Relaxed structures: Y5Au4Al

Films of Y5Au4Al with (101) faces were cut to different thicknesses. Each has the bulk's composition, and bare surfaces. Indices refer to the conventional cell of the ordered crystal (P4/mmm). On the cubic axes of the simpler crystal in which Al and Au aren't told apart, (101) is of the type {510}. The in-plane lattice was held at the bulk's, and all atoms relaxed.

Y5Au4Al (P4/mmm), relaxed in PBEsol:
{"group": "P4/mmm", "cell": {"a": 3.555, "c": 17.792}, "sites": [["Al", "1d", 0.5, 0.5, 0.5], ["Au", "2h", 0.5, 0.5, 0.0986], ["Au", "2h", 0.5, 0.5, 0.3012], ["Y", "1a", 0, 0, 0], ["Y", "2g", 0, 0, 0.1988], ["Y", "2g", 0, 0, 0.3968]]}

The (101) surface of Y5Au4Al (P4/mmm), 3.5 Å film, relaxed in r2SCAN:
10
Lattice="18.307 0 0 0 3.5932 0 0 0 15.7982" pbc="T T F"
Y 10.145 0 6.204
Au 1.308 1.797 6.959
Y 3.52 0 7.283
Au 5.778 1.797 7.66
Y 17.605 0 7.899
Al 8.451 1.797 7.899
Au 11.124 1.797 8.138
Y 13.382 0 8.515
Au 15.594 1.797 8.839
Y 6.757 0 9.594

The (101) surface of Y5Au4Al (P4/mmm), 3.5 Å film, relaxed in PBEsol:
10
Lattice="18.1387 0 0 0 3.5551 0 0 0 15.7982" pbc="T T F"
Y 10.125 0 6.263
Au 1.292 1.778 6.95
Y 3.498 0 7.187
Au 5.739 1.778 7.573
Y 17.443 0 7.899
Al 8.373 1.778 7.899
Au 11.007 1.778 8.225
Y 13.248 0 8.611
Au 15.455 1.778 8.849
Y 6.622 0 9.535

The (101) surface of Y5Au4Al (P4/mmm), 7.0 Å film, relaxed in r2SCAN:
20
Lattice="18.307 0 0 0 3.5932 0 0 0 19.284" pbc="T T F"
Y 10.226 0 6.411
Au 1.472 1.797 6.759
Y 13.953 0 7.41
Au 5.237 1.797 7.535
Al 8.043 1.797 7.524
Y 17.743 0 7.967
Au 11.756 1.797 8.147
Y 3.007 0 8.487
Au 15.62 1.797 9.008
Y 6.415 0 9.471
Y 9.785 0 9.813
Au 0.579 1.797 10.276
Y 13.193 0 10.798
Au 4.444 1.797 11.137
Y 16.763 0 11.317
Au 10.963 1.797 11.749
Al 8.157 1.797 11.76
Y 2.247 0 11.874
Au 14.727 1.797 12.525
Y 5.974 0 12.873

The (101) surface of Y5Au4Al (P4/mmm), 7.0 Å film, relaxed in PBEsol:
20
Lattice="18.1387 0 0 0 3.5551 0 0 0 19.284" pbc="T T F"
Y 10.139 0 6.438
Au 1.477 1.778 6.841
Y 13.841 0 7.385
Al 7.946 1.778 7.532
Au 5.178 1.778 7.576
Y 17.572 0 7.98
Au 11.669 1.778 8.169
Y 2.981 0 8.554
Au 15.449 1.778 9.036
Y 6.363 0 9.489
Y 9.688 0 9.795
Au 0.601 1.778 10.248
Y 13.069 0 10.73
Au 4.381 1.778 11.115
Y 16.618 0 11.304
Au 10.873 1.778 11.708
Al 8.105 1.778 11.752
Y 2.21 0 11.899
Au 14.573 1.778 12.443
Y 5.912 0 12.846

The (101) surface of Y5Au4Al (P4/mmm), 10.5 Å film, relaxed in r2SCAN:
30
Lattice="18.307 0 0 0 3.5932 0 0 0 22.7698" pbc="T T F"
Y 10.335 0 6.492
Au 1.44 1.797 6.758
Y 13.987 0 7.365
Au 5.052 1.797 7.416
Al 8.103 1.797 7.437
Y 17.663 0 7.93
Au 11.836 1.797 8.357
Y 2.885 0 8.559
Au 15.552 1.797 9.127
Y 6.344 0 9.278
Y 9.796 0 9.821
Au 0.683 1.797 10.064
Y 13.307 0 10.718
Au 4.403 1.797 10.894
Y 16.902 0 11.385
Al 7.749 1.797 11.385
Au 11.094 1.797 11.876
Y 2.19 0 12.052
Au 14.814 1.797 12.706
Y 5.701 0 12.949
Y 9.153 0 13.491
Au 18.252 1.797 13.643
Y 12.612 0 14.211
Au 3.661 1.797 14.413
Y 16.141 0 14.839
Al 7.394 1.797 15.333
Y 1.51 0 15.404
Au 10.445 1.797 15.354
Au 14.057 1.797 16.012
Y 5.162 0 16.278

The (101) surface of Y5Au4Al (P4/mmm), 10.5 Å film, relaxed in PBEsol:
30
Lattice="18.1387 0 0 0 3.5551 0 0 0 22.7698" pbc="T T F"
Y 10.252 0 6.55
Au 1.464 1.778 6.834
Y 13.875 0 7.395
Au 5.025 1.778 7.454
Al 8.018 1.778 7.495
Y 17.516 0 7.951
Au 11.742 1.778 8.426
Y 2.88 0 8.617
Au 15.415 1.778 9.168
Y 6.279 0 9.321
Y 9.686 0 9.827
Au 0.686 1.778 10.067
Y 13.192 0 10.7
Au 4.352 1.778 10.908
Y 16.747 0 11.385
Al 7.677 1.778 11.385
Au 11.003 1.778 11.862
Y 2.162 0 12.07
Au 14.668 1.778 12.703
Y 5.669 0 12.943
Y 9.075 0 13.449
Au 18.079 1.778 13.602
Y 12.474 0 14.153
Au 3.612 1.778 14.344
Y 15.977 0 14.819
Al 7.336 1.778 15.275
Au 10.329 1.778 15.316
Y 1.479 0 15.375
Au 13.891 1.778 15.936
Y 5.102 0 16.22

The (101) surface of Y5Au4Al (P4/mmm), 13.9 Å film, relaxed in r2SCAN:
40
Lattice="18.307 0 0 0 3.5932 0 0 0 26.2556" pbc="T T F"
Y 10.32 0 6.597
Au 1.41 1.797 6.642
Y 13.953 0 7.286
Au 5.157 1.797 7.459
Al 8.116 1.797 7.591
Y 17.69 0 7.882
Au 11.879 1.797 8.45
Y 2.881 0 8.469
Au 15.551 1.797 8.924
Y 6.348 0 9.371
Y 9.794 0 9.954
Au 0.656 1.797 10.063
Y 13.359 0 10.672
Au 4.082 1.797 10.721
Y 16.803 0 11.31
Al 7.733 1.797 11.553
Au 11.225 1.797 11.969
Y 2.035 0 12.097
Y 5.473 0 12.765
Au 14.88 1.797 12.9
Au 18.221 1.797 13.355
Y 9.321 0 13.49
Y 12.759 0 14.159
Au 3.57 1.797 14.287
Al 7.061 1.797 14.703
Y 16.299 0 14.945
Au 10.713 1.797 15.535
Y 1.436 0 15.583
Au 14.139 1.797 16.193
Y 5 0 16.301
Y 8.447 0 16.885
Au 17.55 1.797 17.332
Y 11.914 0 17.787
Au 2.916 1.797 17.806
Y 15.412 0 18.374
Al 6.679 1.797 18.664
Au 9.637 1.797 18.797
Y 0.841 0 18.969
Au 13.384 1.797 19.614
Y 4.475 0 19.659

The (101) surface of Y5Au4Al (P4/mmm), 13.9 Å film, relaxed in PBEsol:
40
Lattice="18.1387 0 0 0 3.5551 0 0 0 26.2556" pbc="T T F"
Y 10.226 0 6.675
Au 1.364 1.778 6.715
Y 13.81 0 7.344
Au 5.133 1.778 7.523
Al 8.001 1.778 7.614
Y 17.51 0 7.941
Y 2.854 0 8.49
Au 11.762 1.778 8.545
Au 15.376 1.778 8.999
Y 6.282 0 9.434
Y 9.67 0 9.974
Au 0.684 1.778 10.082
Y 13.236 0 10.705
Au 4.019 1.778 10.712
Y 16.654 0 11.32
Al 7.668 1.778 11.59
Au 11.092 1.778 11.951
Y 2.021 0 12.122
Y 5.413 0 12.76
Au 14.757 1.778 12.906
Au 18.04 1.778 13.35
Y 9.246 0 13.496
Y 12.637 0 14.134
Au 3.566 1.778 14.305
Al 6.99 1.778 14.666
Y 16.143 0 14.936
Au 10.64 1.778 15.544
Y 1.423 0 15.55
Au 13.974 1.778 16.173
Y 4.988 0 16.282
Y 8.377 0 16.822
Au 17.421 1.778 17.256
Au 2.896 1.778 17.711
Y 11.804 0 17.766
Y 15.287 0 18.315
Al 6.657 1.778 18.641
Au 9.525 1.778 18.733
Y 0.849 0 18.912
Au 13.295 1.778 19.541
Y 4.432 0 19.581
